Relaxed structures: V4AgGaC2

In V4AgGaC2, one C atom in 8 was replaced by B, N or P. All runs used one cell of 32 atoms, in which the atoms and the lattice relaxed.

V4AgGaC2 (P-6m2), relaxed in BEEF-vdW (VASP):
{"group": "P-6m2", "cell": {"a": 2.939, "c": 13.318}, "sites": [["Ag", "1a", 0, 0, 0], ["C", "2i", "2/3", "1/3", 0.2572], ["Ga", "1d", "1/3", "2/3", 0.5], ["V", "2g", 0, 0, 0.3406], ["V", "2h", "1/3", "2/3", 0.1773]]}

V4AgGaC2 (P-6m2), relaxed in HSE06 (our DFT code):
{"group": "P-6m2", "cell": {"a": 2.902, "c": 13.151}, "sites": [["Ag", "1a", 0, 0, 0], ["C", "2i", "2/3", "1/3", 0.2569], ["Ga", "1d", "1/3", "2/3", 0.5], ["V", "2g", 0, 0, 0.3401], ["V", "2h", "1/3", "2/3", 0.178]]}

B substituting for C in V4AgGaC2 (P-6m2), 1 in 8, relaxed in r2SCAN (our DFT code):
{"group": "P3m1", "cell": {"a": 5.836, "c": 13.223}, "sites": [["Ag", "1c", "2/3", "1/3", 0.9978], ["Ag", "3d", 0.1669, 0.3338, 0.9997], ["B", "1a", 0, 0, 0.2561], ["C", "1a", 0, 0, 0.7437], ["C", "3d", 0.0001, 0.5, 0.7435], ["C", "3d", 0.0002, 0.5001, 0.2567], ["Ga", "1b", "1/3", "2/3", 0.5016], ["Ga", "3d", 0.334, 0.167, 0.5004], ["V", "1b", "1/3", "2/3", 0.1763], ["V", "1b", "1/3", "2/3", 0.8236], ["V", "1c", "2/3", "1/3", 0.3409], ["V", "1c", "2/3", "1/3", 0.66], ["V", "3d", 0.1665, 0.333, 0.6597], ["V", "3d", 0.169, 0.3379, 0.3422], ["V", "3d", 0.3333, 0.1666, 0.8238], ["V", "3d", 0.3402, 0.1701, 0.1739]]}

B substituting for C in V4AgGaC2 (P-6m2), 1 in 8, relaxed in PBEsol (our DFT code):
{"group": "P3m1", "cell": {"a": 5.802, "c": 13.118}, "sites": [["Ag", "1c", "2/3", "1/3", 0.9978], ["Ag", "3d", 0.1669, 0.3337, 0.9997], ["B", "1a", 0, 0, 0.2557], ["C", "1a", 0, 0, 0.7442], ["C", "3d", 0.0001, 0.5, 0.744], ["C", "3d", 0.0002, 0.5001, 0.2562], ["Ga", "1b", "1/3", "2/3", 0.5017], ["Ga", "3d", 0.3339, 0.1669, 0.5004], ["V", "1b", "1/3", "2/3", 0.1752], ["V", "1b", "1/3", "2/3", 0.8247], ["V", "1c", "2/3", "1/3", 0.3401], ["V", "1c", "2/3", "1/3", 0.6607], ["V", "3d", 0.1665, 0.333, 0.6604], ["V", "3d", 0.1693, 0.3386, 0.3417], ["V", "3d", 0.3332, 0.1666, 0.8248], ["V", "3d", 0.3403, 0.1702, 0.1728]]}

B substituting for C in V4AgGaC2 (P-6m2), 1 in 8, relaxed in BEEF-vdW (VASP):
{"group": "P3m1", "cell": {"a": 5.885, "c": 13.352}, "sites": [["Ag", "1c", "2/3", "1/3", 0.9977], ["Ag", "3d", 0.1668, 0.3337, 0.9998], ["B", "1a", 0, 0, 0.2568], ["C", "1a", 0, 0, 0.7429], ["C", "3d", 0.0001, 0.5, 0.7427], ["C", "3d", 0.0002, 0.5001, 0.2575], ["Ga", "1b", "1/3", "2/3", 0.5016], ["Ga", "3d", 0.3339, 0.1669, 0.5004], ["V", "1b", "1/3", "2/3", 0.1777], ["V", "1b", "1/3", "2/3", 0.8221], ["V", "1c", "2/3", "1/3", 0.3409], ["V", "1c", "2/3", "1/3", 0.6599], ["V", "3d", 0.1665, 0.3329, 0.6597], ["V", "3d", 0.1691, 0.3383, 0.3423], ["V", "3d", 0.3333, 0.1666, 0.8224], ["V", "3d", 0.3408, 0.1704, 0.1753]]}

B substituting for C in V4AgGaC2 (P-6m2), 1 in 8, relaxed in HSE06 (our DFT code):
{"group": "P3m1", "cell": {"a": 5.801, "c": 13.215}, "sites": [["Ag", "1c", "2/3", "1/3", 0.9971], ["Ag", "3d", 0.1668, 0.3337, 0.9994], ["B", "1a", 0, 0, 0.2563], ["C", "1a", 0, 0, 0.7435], ["C", "3d", 0.0001, 0.5001, 0.7433], ["C", "3d", 0.0002, 0.5001, 0.2571], ["Ga", "1b", "1/3", "2/3", 0.502], ["Ga", "3d", 0.3337, 0.1669, 0.5006], ["V", "1b", "1/3", "2/3", 0.1778], ["V", "1b", "1/3", "2/3", 0.8215], ["V", "1c", "2/3", "1/3", 0.3411], ["V", "1c", "2/3", "1/3", 0.6607], ["V", "3d", 0.1664, 0.3329, 0.6604], ["V", "3d", 0.1691, 0.3382, 0.3422], ["V", "3d", 0.3335, 0.1667, 0.8218], ["V", "3d", 0.3412, 0.1706, 0.1753]]}

N substituting for C in V4AgGaC2 (P-6m2), 1 in 8, relaxed in r2SCAN (our DFT code):
{"group": "P3m1", "cell": {"a": 5.828, "c": 13.167}, "sites": [["Ag", "1c", "2/3", "1/3", 0.0011], ["Ag", "3d", 0.1665, 0.3329, 0.0001], ["C", "1a", 0, 0, 0.7434], ["C", "3d", 0.5, 0.0001, 0.2565], ["C", "3d", 0.5, 0.0001, 0.7436], ["Ga", "1b", "1/3", "2/3", 0.4991], ["Ga", "3d", 0.3328, 0.1664, 0.4998], ["N", "1a", 0, 0, 0.2562], ["V", "1b", "1/3", "2/3", 0.1758], ["V", "1b", "1/3", "2/3", 0.8242], ["V", "1c", "2/3", "1/3", 0.3405], ["V", "1c", "2/3", "1/3", 0.6592], ["V", "3d", 0.166, 0.332, 0.3397], ["V", "3d", 0.1668, 0.3336, 0.6595], ["V", "3d", 0.3319, 0.1659, 0.177], ["V", "3d", 0.3331, 0.1666, 0.824]]}

N substituting for C in V4AgGaC2 (P-6m2), 1 in 8, relaxed in PBEsol (our DFT code):
{"group": "P3m1", "cell": {"a": 5.794, "c": 13.065}, "sites": [["Ag", "1c", "2/3", "1/3", 0.0013], ["Ag", "3d", 0.1665, 0.333, 0.0001], ["C", "1a", 0, 0, 0.7439], ["C", "3d", 0.5, 0, 0.7441], ["C", "3d", 0.5, 0.0001, 0.2559], ["Ga", "1b", "1/3", "2/3", 0.4991], ["Ga", "3d", 0.3329, 0.1664, 0.4999], ["N", "1a", 0, 0, 0.2557], ["V", "1b", "1/3", "2/3", 0.1746], ["V", "1b", "1/3", "2/3", 0.8252], ["V", "1c", "2/3", "1/3", 0.3399], ["V", "1c", "2/3", "1/3", 0.6599], ["V", "3d", 0.1658, 0.3316, 0.3391], ["V", "3d", 0.1668, 0.3336, 0.6601], ["V", "3d", 0.3316, 0.1658, 0.1759], ["V", "3d", 0.3333, 0.1666, 0.8251]]}

N substituting for C in V4AgGaC2 (P-6m2), 1 in 8, relaxed in BEEF-vdW (VASP):
{"group": "P3m1", "cell": {"a": 5.877, "c": 13.297}, "sites": [["Ag", "1c", "2/3", "1/3", 0.0011], ["Ag", "3d", 0.1665, 0.333, 0], ["C", "1a", 0, 0, 0.7427], ["C", "3d", 0.5, 0, 0.2572], ["C", "3d", 0.5, 0.0001, 0.7429], ["Ga", "1b", "1/3", "2/3", 0.4992], ["Ga", "3d", 0.3329, 0.1664, 0.4999], ["N", "1a", 0, 0, 0.2568], ["V", "1b", "1/3", "2/3", 0.1771], ["V", "1b", "1/3", "2/3", 0.8228], ["V", "1c", "2/3", "1/3", 0.3407], ["V", "1c", "2/3", "1/3", 0.6592], ["V", "3d", 0.1661, 0.3322, 0.3399], ["V", "3d", 0.1668, 0.3336, 0.6594], ["V", "3d", 0.3323, 0.1662, 0.1782], ["V", "3d", 0.3332, 0.1666, 0.8226]]}

N substituting for C in V4AgGaC2 (P-6m2), 1 in 8, relaxed in HSE06 (our DFT code):
{"group": "P3m1", "cell": {"a": 5.795, "c": 13.154}, "sites": [["Ag", "1c", "2/3", "1/3", 0.0012], ["Ag", "3d", 0.1665, 0.333, 0.0001], ["C", "1a", 0, 0, 0.7429], ["C", "3d", 0, 0.5, 0.2568], ["C", "3d", 0.5, 0.0001, 0.7433], ["Ga", "1b", "1/3", "2/3", 0.499], ["Ga", "3d", 0.333, 0.1665, 0.4999], ["N", "1a", 0, 0, 0.2567], ["V", "1b", "1/3", "2/3", 0.1777], ["V", "1b", "1/3", "2/3", 0.8222], ["V", "1c", "2/3", "1/3", 0.34], ["V", "1c", "2/3", "1/3", 0.6597], ["V", "3d", 0.166, 0.332, 0.3395], ["V", "3d", 0.1669, 0.3338, 0.6599], ["V", "3d", 0.3314, 0.1657, 0.1789], ["V", "3d", 0.3329, 0.1664, 0.8219]]}

P substituting for C in V4AgGaC2 (P-6m2), 1 in 8, relaxed in r2SCAN (our DFT code):
{"group": "P3m1", "cell": {"a": 5.93, "c": 13.173}, "sites": [["Ag", "1c", "2/3", "1/3", 0.9897], ["Ag", "3d", 0.1676, 0.3352, 0.9996], ["C", "1a", 0, 0, 0.7434], ["C", "3d", 0.0003, 0.5001, 0.7435], ["C", "3d", 0.0015, 0.5008, 0.2597], ["Ga", "1b", "1/3", "2/3", 0.5043], ["Ga", "3d", 0.334, 0.167, 0.5019], ["P", "1a", 0, 0, 0.2461], ["V", "1b", "1/3", "2/3", 0.1796], ["V", "1b", "1/3", "2/3", 0.8221], ["V", "1c", "2/3", "1/3", 0.3432], ["V", "1c", "2/3", "1/3", 0.6614], ["V", "3d", 0.1666, 0.3332, 0.6608], ["V", "3d", 0.1739, 0.3478, 0.3453], ["V", "3d", 0.3322, 0.1661, 0.8221], ["V", "3d", 0.375, 0.1875, 0.1705]]}

P substituting for C in V4AgGaC2 (P-6m2), 1 in 8, relaxed in PBEsol (our DFT code):
{"group": "P3m1", "cell": {"a": 5.887, "c": 13.087}, "sites": [["Ag", "1c", "2/3", "1/3", 0.9903], ["Ag", "3d", 0.1676, 0.3352, 0.9995], ["C", "1a", 0, 0, 0.7437], ["C", "3d", 0.0002, 0.5001, 0.7442], ["C", "3d", 0.0012, 0.5006, 0.2589], ["Ga", "1b", "1/3", "2/3", 0.5047], ["Ga", "3d", 0.3343, 0.1671, 0.5019], ["P", "1a", 0, 0, 0.2462], ["V", "1b", "1/3", "2/3", 0.1779], ["V", "1b", "1/3", "2/3", 0.8235], ["V", "1c", "2/3", "1/3", 0.3422], ["V", "1c", "2/3", "1/3", 0.6619], ["V", "3d", 0.1666, 0.3333, 0.6613], ["V", "3d", 0.1745, 0.3489, 0.3449], ["V", "3d", 0.3319, 0.1659, 0.8234], ["V", "3d", 0.3739, 0.187, 0.1692]]}

P substituting for C in V4AgGaC2 (P-6m2), 1 in 8, relaxed in BEEF-vdW (VASP):
{"group": "P3m1", "cell": {"a": 5.977, "c": 13.314}, "sites": [["Ag", "1c", "2/3", "1/3", 0.9899], ["Ag", "3d", 0.1674, 0.3347, 0.9998], ["C", "1a", 0, 0, 0.7425], ["C", "3d", 0.0001, 0.5001, 0.7428], ["C", "3d", 0.0014, 0.5007, 0.2605], ["Ga", "1b", "1/3", "2/3", 0.5046], ["Ga", "3d", 0.3339, 0.1669, 0.5018], ["P", "1a", 0, 0, 0.2467], ["V", "1b", "1/3", "2/3", 0.1806], ["V", "1b", "1/3", "2/3", 0.8208], ["V", "1c", "2/3", "1/3", 0.3433], ["V", "1c", "2/3", "1/3", 0.6612], ["V", "3d", 0.1666, 0.3332, 0.6607], ["V", "3d", 0.1741, 0.3483, 0.3453], ["V", "3d", 0.332, 0.166, 0.8207], ["V", "3d", 0.3755, 0.1878, 0.1719]]}

P substituting for C in V4AgGaC2 (P-6m2), 1 in 8, relaxed in HSE06 (our DFT code):
{"group": "P3m1", "cell": {"a": 5.904, "c": 13.14}, "sites": [["Ag", "1c", "2/3", "1/3", 0.9885], ["Ag", "3d", 0.1673, 0.3347, 0.0002], ["C", "1a", 0, 0, 0.7432], ["C", "3d", 0.0003, 0.5002, 0.7429], ["C", "3d", 0.0005, 0.5002, 0.2607], ["Ga", "1b", "1/3", "2/3", 0.5039], ["Ga", "3d", 0.3325, 0.1663, 0.5019], ["P", "1a", 0, 0, 0.2453], ["V", "1b", "1/3", "2/3", 0.1828], ["V", "1b", "1/3", "2/3", 0.8197], ["V", "1c", "2/3", "1/3", 0.3439], ["V", "1c", "2/3", "1/3", 0.6616], ["V", "3d", 0.1666, 0.3332, 0.6611], ["V", "3d", 0.1731, 0.3461, 0.3448], ["V", "3d", 0.333, 0.1665, 0.8199], ["V", "3d", 0.3772, 0.1886, 0.1723]]}
